Relaxed structures: InSe

Shear strain was applied to InSe between [1-100] and [11-20]. The strain is the decrease of the right angle between them, in hundredths of a radian. Only the atoms relaxed in the strained cells.

InSe (P63/mmc), +1.2% shear strain between [1-100] and [11-20], relaxed in HSE06+D3 (VASP):
{"group": "P2_1/m", "cell": {"a": 4.006, "b": 17.219, "c": 4.027, "beta": 119.48}, "sites": [["In", "4f", 0.3335, 0.169, 0.6655], ["Se", "4f", 0.3332, 0.5965, 0.6704]]}

InSe (P63/mmc), +1.2% shear strain between [1-100] and [11-20], relaxed in rev-vdW-DF2 (Quantum ESPRESSO):
{"group": "P2_1/m", "cell": {"a": 4.03, "b": 16.939, "c": 4.052, "beta": 119.48}, "sites": [["In", "4f", 0.3333, 0.1673, 0.6666], ["Se", "4f", 0.3333, 0.5913, 0.6693]]}

InSe (P63/mmc), +1.2% shear strain between [1-100] and [11-20], relaxed in r2SCAN+D3(BJ) (VASP):
{"group": "P2_1/m", "cell": {"a": 4.001, "b": 16.954, "c": 4.022, "beta": 119.48}, "sites": [["In", "4f", 0.3334, 0.1678, 0.6661], ["Se", "4f", 0.3332, 0.5932, 0.6698]]}

InSe (P63/mmc), +2.4% shear strain between [1-100] and [11-20], relaxed in HSE06+D3 (VASP):
{"group": "P2_1/m", "cell": {"a": 3.985, "b": 17.219, "c": 4.027, "beta": 118.97}, "sites": [["In", "4f", 0.3341, 0.169, 0.664], ["Se", "4f", 0.3324, 0.5965, 0.6743]]}

InSe (P63/mmc), +2.4% shear strain between [1-100] and [11-20], relaxed in rev-vdW-DF2 (Quantum ESPRESSO):
{"group": "P2_1/m", "cell": {"a": 4.009, "b": 16.939, "c": 4.052, "beta": 118.97}, "sites": [["In", "4f", 0.3334, 0.1673, 0.6666], ["Se", "4f", 0.3332, 0.5913, 0.6718]]}

InSe (P63/mmc), +2.4% shear strain between [1-100] and [11-20], relaxed in r2SCAN+D3(BJ) (VASP):
{"group": "P2_1/m", "cell": {"a": 3.98, "b": 16.954, "c": 4.022, "beta": 118.97}, "sites": [["In", "4f", 0.3338, 0.1678, 0.6655], ["Se", "4f", 0.3328, 0.5932, 0.6729]]}

InSe (P63/mmc), +3.6% shear strain between [1-100] and [11-20], relaxed in HSE06+D3 (VASP):
{"group": "P2_1/m", "cell": {"a": 3.964, "b": 17.219, "c": 4.028, "beta": 118.44}, "sites": [["In", "4f", 0.3343, 0.169, 0.6652], ["Se", "4f", 0.3321, 0.5965, 0.6757]]}

InSe (P63/mmc), +3.6% shear strain between [1-100] and [11-20], relaxed in rev-vdW-DF2 (Quantum ESPRESSO):
{"group": "P2_1/m", "cell": {"a": 3.988, "b": 16.939, "c": 4.052, "beta": 118.44}, "sites": [["In", "4f", 0.3334, 0.1673, 0.664], ["Se", "4f", 0.3328, 0.5913, 0.677]]}

InSe (P63/mmc), +3.6% shear strain between [1-100] and [11-20], relaxed in r2SCAN+D3(BJ) (VASP):
{"group": "P2_1/m", "cell": {"a": 3.959, "b": 16.954, "c": 4.023, "beta": 118.44}, "sites": [["In", "4f", 0.334, 0.1678, 0.6653], ["Se", "4f", 0.3324, 0.5932, 0.6757]]}
